Crystal record: AgAuI2 (I4/mcm)

This crystal was built from AgTlI2 (I4/mcm) by replacing Tl by Au.

We optimised the atoms and lattice with plane-wave r2SCAN in VASP, keeping the symmetry. We then ran LDA (GPAW) on the result. For comparison we relaxed it with PBEsol (VASP) and the machine-learned potential PET-OMat-S.

Computing times, on virtual CPUs of a shared Intel Xeon server
Method | k-points | One run
r2SCAN (VASP) | 6×6×6 | not given
r2SCAN (GPAW) | 6×6×6 | 3.3 min on 8 CPUs
PBEsol (VASP) | 6×6×6 | not given
LDA (GPAW) | 6×6×6 | 3.2 min on 2 CPUs
LAK (VASP) | 6×6×6 | not given
PET-OMat-S | n/a | under 1 s on 1 CPU
One run is the wall time to compute the 8-atom cell from scratch, at fixed geometry with those k-points, plus any analysis of its bands, orbitals and charges, which differs between methods.

A machine-learned potential finds that this structure, once disturbed, distorts and gains at least 335 meV per atom. The formation energy's elemental references include the I2 molecule. The density of states is a broadened average over interpolated bands, and can be 20% or more from the value at the Fermi level itself.

{"space_group": "I4/mcm (No. 140)", "abc_angstrom": [7.868, 7.868, 7.279], "angles": [90, 90, 90], "sites": [["Ag", "4b", 0, 0.5, 0.25], ["I", "8h", 0.3035, 0.1965, 0], ["Au", "4a", 0, 0, 0.25]]}

At 0 K, PBEsol finds it unstable, with imaginary vibration at the zone centre (down to 87i cm⁻¹). In r2SCAN it is unstable against its elements.

Property | Method and value
Formation energy (eV/atom) | r2SCAN gives 0.063, PBEsol gives 0.094, PET-OMat-S gives 0.110
Volume per atom (Å³) | r2SCAN gives 28.16, PBEsol gives 25.96, PET-OMat-S gives 28.53
Density of states at E_F (states/eV per atom) | r2SCAN gives 0.49, PBEsol gives 0.61, LDA gives 0.68
Highest phonon at Γ (cm⁻¹) | PBEsol gives 155, PET-OMat-S gives 169

It has no band gap in r2SCAN, and the states at the Fermi level are mainly I p and Au d.